Trigonal TaTiN from first principles

TaTiN was built from TaNbN (P31m; itself made from Ta2N by substitution) by replacing Nb by Ti.

Structure relaxed by r2SCAN in the program VASP. Relaxed separately: the machine-learned potential PET-OMAD-S.

Computing times, on virtual CPUs of a shared Intel Xeon server
Method | k-points | One run
r2SCAN (VASP) | 7×7×6 | 4.5 min on 1 CPU
PET-OMAD-S | n/a | under 1 s on 1 CPU
One run is the wall time to compute the 9-atom cell from scratch, at fixed geometry with those k-points, plus any analysis of its bands, orbitals and charges, which differs between methods.

The density of states is a broadened average over interpolated bands, and can be 20% or more from the value at the Fermi level itself.

data_TaTiN
_symmetry_space_group_name_H-M 'P31m'
_symmetry_Int_Tables_number 157
_cell_length_a 5.238
_cell_length_b 5.238
_cell_length_c 4.828
_cell_angle_alpha 90
_cell_angle_beta 90
_cell_angle_gamma 120
loop_
_atom_site_label
_atom_site_fract_x
_atom_site_fract_y
_atom_site_fract_z
N1 0.3333 0.6667 0.4894
N2 0 0 0.014
Ti1 0 0.6631 0.248
Ta1 0 0.3351 0.7544

At 0 K, PET-OMAD-S finds no imaginary vibration in a supercell of 72 atoms.

Method | Formation energy (eV/atom) | Volume per atom (Å³) | Bulk modulus (GPa) | Density of states at E_F (states/eV per atom)
r2SCAN | −1.284 | 12.75 | n/a | 0.37
PET-OMAD-S | −1.332 | 12.50 | 225 | n/a

It has no band gap in r2SCAN, and the states at the Fermi level are mainly Ti d and Ta d.